Relaxed structures: CoCu

In CoCu, every Cu atom was replaced by Al or Ir. Each began in the structure of CoCu, and the atoms and the lattice relaxed within its symmetry.

CoAl (P63/mmc), spin-polarized, relaxed in PBE (VASP):
{"group": "P6_3/mmc", "cell": {"a": 2.715, "c": 7.726}, "sites": [["Al", "2a", 0, 0, 0], ["Co", "2c", "1/3", "2/3", 0.25]]}

CoAl (P63/mmc), held on the lattice of CoCu, spin-polarized, relaxed in PBE (VASP):
{"group": "P6_3/mmc", "cell": {"a": 2.493, "c": 8.509}, "sites": [["Al", "2a", 0, 0, 0], ["Co", "2c", "1/3", "2/3", 0.25]]}
